Relaxed structures: CaZrO3

In CaZrO3, one Ca atom in 8 was replaced by Hf or Ta. All runs used one cell of 40 atoms, in which the atoms and the lattice relaxed.

Hf substituting for Ca in CaZrO3 (Pnma), 1 in 8, relaxed in r2SCAN:
40
Lattice="-5.7896 0 -5.5795 5.7425 0 -5.5306 -0.0236 -8.0036 -5.5551" pbc="T T T"
O -1.027 -7.439 -14.759
Hf 0.363 -6.003 -14.105
Zr -2.937 -7.991 -13.882
O -0.215 -6.003 -12.077
Zr 5.689 -7.995 -11.086
Ca -2.603 -6.003 -11.067
Ca 3.064 -6.003 -11.114
Zr -0.05 -3.986 -11.135
O 0.183 -2.002 -10.507
O 1.703 -7.552 -10.031
O 1.703 -4.453 -10.031
O -4.191 -7.385 -9.932
O -4.191 -4.621 -9.932
O -1.21 -7.464 -9.477
O -1.21 -4.542 -9.477
O 4.763 -4.567 -9.179
O -2.636 -1.985 -8.968
O 3.13 -2.017 -8.944
Ca 0.301 -6.003 -8.386
Zr -2.902 -3.975 -8.358
Zr 2.853 -4.015 -8.303
Ca -0.331 -2.009 -8.244
O -3.369 -6.003 -7.754
O 2.589 -6.003 -7.716
O -4.619 -3.475 -7.266
O 1.134 -3.582 -7.207
O 1.147 -0.527 -7.242
O -1.769 -3.577 -6.641
O 3.979 -3.538 -6.583
O -1.787 -0.464 -6.607
O 3.997 -0.425 -6.617
O -0.353 -6.003 -6.143
Ca -3.238 -2.044 -5.663
Zr -0.054 -4.01 -5.555
Ca 2.528 -1.958 -5.638
Zr -0.026 -0.015 -5.58
O 0.206 -2 -4.952
Zr -2.878 -0.027 -2.803
Ca -0.308 -1.992 -2.689
O 1.157 -0.419 -1.652

Hf substituting for Ca in CaZrO3 (Pnma), 1 in 8, relaxed in PBEsol:
40
Lattice="-5.7656 0 -5.5514 5.7181 0 -5.5023 -0.0237 -7.9616 -5.5269" pbc="T T T"
O -1.023 -7.406 -14.679
Hf 0.366 -5.971 -14.037
Zr -2.925 -7.952 -13.814
O -0.216 -5.971 -12.013
Ca 3.048 -5.971 -11.054
Zr -0.051 -3.97 -11.08
Zr 5.662 -7.955 -11.025
Ca -2.594 -5.971 -11.014
O 0.183 -1.993 -10.45
O 1.697 -7.512 -9.981
O 1.697 -4.431 -9.981
O -4.17 -7.342 -9.886
O -4.17 -4.6 -9.886
O -1.203 -7.418 -9.428
O -1.203 -4.524 -9.428
O 4.743 -4.536 -9.128
O -2.625 -1.978 -8.929
O 3.117 -2.003 -8.905
Ca 0.299 -5.971 -8.339
Zr -2.889 -3.956 -8.318
Zr 2.84 -3.991 -8.262
Ca -0.332 -2 -8.2
O -3.353 -5.971 -7.707
O 2.577 -5.971 -7.677
O 1.129 -3.56 -7.167
O -4.601 -3.455 -7.232
O 1.141 -0.526 -7.207
O -1.761 -3.552 -6.612
O -1.781 -0.466 -6.574
O 3.981 -0.429 -6.587
O 3.961 -3.515 -6.549
O -0.358 -5.971 -6.11
Ca -3.227 -2.035 -5.638
Ca 2.515 -1.946 -5.613
Zr -0.027 -0.01 -5.553
Zr -0.056 -3.987 -5.523
O 0.207 -1.987 -4.923
Zr -2.865 -0.025 -2.791
Ca -0.308 -1.981 -2.673
O 1.153 -0.421 -1.64

Hf substituting for Ca in CaZrO3 (Pnma), 1 in 8, relaxed in r2SCAN+rVV10:
40
Lattice="-5.7791 0 -5.5639 5.7295 0 -5.5125 -0.0248 -7.9788 -5.5382" pbc="T T T"
O -1.027 -7.417 -14.711
Hf 0.364 -5.984 -14.061
Zr -2.934 -7.968 -13.843
O -0.225 -5.984 -12.039
Ca 3.064 -5.984 -11.077
Zr -0.052 -3.978 -11.101
Zr 5.673 -7.972 -11.049
Ca -2.597 -5.984 -11.038
O 0.181 -1.998 -10.471
O 1.7 -7.527 -10.005
O 1.7 -4.441 -10.005
O -4.179 -7.362 -9.91
O -4.179 -4.606 -9.91
O -1.205 -7.437 -9.443
O -1.205 -4.531 -9.443
O 4.753 -4.551 -9.147
O -2.63 -1.979 -8.947
O 3.125 -2.01 -8.921
Ca 0.303 -5.984 -8.359
Zr -2.896 -3.964 -8.333
Zr 2.846 -4.001 -8.279
Ca -0.337 -2.005 -8.217
O -3.365 -5.984 -7.725
O 2.582 -5.984 -7.691
O -4.617 -3.467 -7.253
O 1.127 -3.567 -7.19
O 1.137 -0.522 -7.227
O -1.771 -3.56 -6.617
O 3.965 -3.527 -6.557
O -1.789 -0.462 -6.583
O 3.984 -0.429 -6.592
O -0.355 -5.984 -6.129
Ca -3.237 -2.034 -5.645
Ca 2.517 -1.956 -5.619
Zr -0.027 -0.012 -5.563
Zr -0.056 -3.996 -5.537
O 0.206 -1.992 -4.933
Zr -2.871 -0.025 -2.795
Ca -0.312 -1.984 -2.679
O 1.152 -0.422 -1.652

Ta substituting for Ca in CaZrO3 (Pnma), 1 in 8, spin-polarized, relaxed in r2SCAN (doubtful: the result may have an error that comes from the set-up or the analysis):
40
Lattice="-5.7321 0.0118 -5.504 5.7893 -0.0711 -5.5627 0.0867 -8.0686 -5.5758" pbc="T T T"
O -0.903 -7.595 -14.769
Ta 0.52 -6.667 -13.617
O -0.248 -5.938 -11.87
Zr 0.116 -8.042 -11.209
Zr -5.635 -8.037 -11.069
Zr 0.053 -3.978 -11.071
Ca -2.469 -6.053 -10.999
Ca 3.313 -6.074 -11.008
O 0.317 -2.015 -10.412
O -3.768 -4.295 -10.187
O 1.857 -7.636 -10.072
O 1.835 -4.513 -10.053
O -4.018 -7.413 -9.879
O -1.066 -7.534 -9.433
O 4.771 -4.651 -9.36
O -1.099 -4.492 -9.421
O 3.246 -2.077 -8.968
O -2.632 -2.017 -8.842
Ca 0.386 -5.993 -8.399
Zr -2.987 -4.096 -8.307
Zr 2.986 -4.1 -8.324
Ca -0.325 -2.202 -8.183
O 2.713 -6.091 -7.759
O -3.226 -6.109 -7.626
O 1.187 -0.571 -7.354
O 1.207 -3.692 -7.297
O -4.499 -3.366 -7.136
O -1.68 -3.706 -6.655
O 4.123 -3.488 -6.704
O -1.781 -0.46 -6.558
O 4.026 -0.47 -6.561
O -0.191 -6.077 -6.175
Ca -3.085 -2.133 -5.639
Ca 2.574 -2.099 -5.609
Zr 0.075 -4.108 -5.5
O 0.228 -2.061 -5.05
Ca -0.234 -2.003 -2.777
Zr -2.793 -0.054 -2.775
Zr 2.844 -0.044 -2.76
O 1.122 -0.42 -1.661

Ta substituting for Ca in CaZrO3 (Pnma), 1 in 8, spin-polarized, relaxed in PBEsol (doubtful: the result may have an error that comes from the set-up or the analysis):
40
Lattice="-5.6892 -0.0093 -5.4773 5.7509 -0.0652 -5.541 0.0699 -8.0249 -5.5629" pbc="T T T"
O -0.91 -7.565 -14.719
Ta 0.494 -6.593 -13.617
O -0.246 -5.915 -11.844
Zr 0.09 -8.006 -11.17
Ca 3.275 -6.058 -10.989
Ca -2.447 -6.036 -10.964
Zr 0.062 -3.969 -11.024
O 0.326 -2.016 -10.354
O -3.706 -4.272 -10.176
O 1.819 -7.593 -10.044
O 1.851 -4.494 -10.023
O -4.024 -7.335 -9.858
O -1.082 -7.51 -9.405
O -1.078 -4.482 -9.377
O 4.812 -4.707 -9.252
O 3.216 -2.078 -8.934
O -2.608 -2.025 -8.808
Ca 0.373 -5.979 -8.364
Zr -2.98 -4.089 -8.278
Zr 2.972 -4.087 -8.289
Ca -0.326 -2.221 -8.142
O 2.681 -6.064 -7.728
O -3.239 -6.087 -7.593
O 1.207 -3.686 -7.262
O 1.13 -0.544 -7.34
O -4.468 -3.341 -7.101
O 4.101 -3.453 -6.68
O -1.67 -3.709 -6.61
O -1.776 -0.469 -6.523
O 3.981 -0.464 -6.536
O -0.218 -6.048 -6.167
Zr 0.072 -8.013 -5.558
Ca -3.057 -2.144 -5.615
Ca 2.553 -2.097 -5.586
Zr 0.077 -4.109 -5.459
O 0.211 -2.059 -5.028
Ca -0.248 -1.973 -2.762
Zr -2.807 -0.055 -2.767
Zr 2.825 -0.044 -2.753
O 1.103 -0.411 -1.665

Ta substituting for Ca in CaZrO3 (Pnma), 1 in 8, spin-polarized, relaxed in r2SCAN+rVV10 (doubtful: the result may have an error that comes from the set-up or the analysis):
40
Lattice="-5.7132 -0.0028 -5.4862 5.7719 -0.07 -5.5466 0.0764 -8.0477 -5.5688" pbc="T T T"
O -0.917 -7.585 -14.746
Ta 0.498 -6.627 -13.608
O -0.255 -5.924 -11.838
Zr 0.1 -8.022 -11.194
Zr -5.63 -8.036 -11.046
Ca 3.299 -6.072 -10.988
Ca -2.463 -6.048 -10.973
Zr 0.054 -3.976 -11.038
O 0.327 -2.019 -10.368
O -3.743 -4.292 -10.171
O 1.836 -7.617 -10.057
O 1.842 -4.51 -10.03
O -4.02 -7.386 -9.867
O -1.076 -7.521 -9.417
O -1.092 -4.489 -9.384
O 4.797 -4.682 -9.293
O 3.237 -2.082 -8.949
O -2.624 -2.028 -8.82
Ca 0.384 -5.992 -8.383
Zr -2.984 -4.1 -8.286
Zr 2.98 -4.096 -8.3
Ca -0.33 -2.21 -8.152
O 2.7 -6.081 -7.738
O -3.234 -6.105 -7.607
O 1.207 -3.69 -7.276
O 1.169 -0.571 -7.341
O -4.489 -3.359 -7.115
O 4.109 -3.468 -6.683
O -1.682 -3.713 -6.621
O -1.781 -0.472 -6.537
O 4.005 -0.471 -6.542
O -0.202 -6.065 -6.172
Ca -3.08 -2.138 -5.624
Ca 2.556 -2.094 -5.599
Zr 0.074 -4.111 -5.478
O 0.216 -2.062 -5.039
Ca -0.238 -1.99 -2.772
Zr -2.797 -0.06 -2.771
Zr 2.835 -0.046 -2.757
O 1.111 -0.418 -1.666

Ta substituting for Ca in CaZrO3 (Pnma), 1 in 8, spin-polarized, relaxed in HSE06 (doubtful: the result may have an error that comes from the set-up or the analysis):
40
Lattice="-5.7321 0.0142 -5.5036 5.7806 -0.0612 -5.5531 0.0771 -8.0582 -5.5619" pbc="T T T"
O -0.928 -7.591 -14.755
Ta 0.507 -6.688 -13.577
O -0.254 -5.94 -11.827
Zr 0.105 -8.03 -11.184
Zr 0.044 -3.97 -11.072
Ca 3.285 -6.052 -10.992
Ca -2.492 -6.046 -10.982
O 0.296 -2.007 -10.427
O -3.8 -4.296 -10.143
O 1.839 -7.623 -10.04
O 1.807 -4.49 -10.029
O -4.033 -7.43 -9.856
O -1.086 -7.526 -9.415
O 4.715 -4.591 -9.385
O -1.11 -4.468 -9.417
O 3.223 -2.059 -8.939
O -2.635 -2.007 -8.83
Ca 0.369 -5.98 -8.389
Zr -2.959 -4.064 -8.301
Zr 2.971 -4.084 -8.314
Ca -0.309 -2.18 -8.187
O 2.705 -6.074 -7.753
O -3.229 -6.078 -7.642
O 1.203 -3.68 -7.276
O 1.199 -0.573 -7.319
O -4.496 -3.383 -7.136
O -1.673 -3.685 -6.663
O 4.114 -3.495 -6.697
O -1.782 -0.445 -6.557
O 4.023 -0.45 -6.556
O -0.195 -6.065 -6.153
Zr 0.083 -8.034 -5.551
Ca -3.085 -2.12 -5.628
Ca 2.574 -2.089 -5.601
Zr 0.069 -4.092 -5.497
O 0.225 -2.056 -5.039
Ca -0.233 -2.006 -2.772
Zr -2.794 -0.048 -2.768
Zr 2.841 -0.034 -2.751
O 1.127 -0.413 -1.652

Ta substituting for Ca in CaZrO3 (Pnma), 1 in 8, spin-polarized, relaxed in HISS (doubtful: the result may have an error that comes from the set-up or the analysis):
40
Lattice="-5.722 -0.0019 -5.4909 5.7668 -0.0557 -5.5367 0.0601 -8.0413 -5.5551" pbc="T T T"
O -0.969 -7.597 -14.748
Ta 0.464 -6.671 -13.557
O -0.274 -5.934 -11.773
Zr 0.077 -8.017 -11.169
Zr 0.04 -3.974 -11.054
Ca -2.51 -6.047 -10.956
Ca 3.261 -6.045 -10.976
O 0.295 -2.011 -10.407
O -3.805 -4.307 -10.103
O 1.804 -7.602 -10.019
O 1.799 -4.479 -10.001
O -4.054 -7.433 -9.839
O -1.113 -7.512 -9.406
O -1.107 -4.456 -9.382
O 4.713 -4.597 -9.345
O 3.214 -2.056 -8.914
O -2.629 -2.016 -8.812
Ca 0.362 -5.984 -8.38
Zr -2.93 -4.055 -8.284
Zr 2.964 -4.078 -8.295
Ca -0.299 -2.177 -8.171
O 2.69 -6.063 -7.737
O -3.253 -6.065 -7.645
O 1.198 -0.576 -7.295
O 1.204 -3.675 -7.246
O -4.488 -3.4 -7.122
O 4.101 -3.482 -6.678
O -1.674 -3.683 -6.637
O -1.788 -0.455 -6.544
O 4.006 -0.439 -6.543
O -0.207 -6.053 -6.147
Ca -3.091 -2.122 -5.613
Ca 2.558 -2.081 -5.597
Zr 0.059 -8.019 -5.545
Zr 0.065 -4.09 -5.483
O 0.218 -2.056 -5.027
Ca -0.231 -2.005 -2.766
Zr -2.796 -0.052 -2.763
Zr 2.832 -0.031 -2.749
O 1.117 -0.41 -1.657
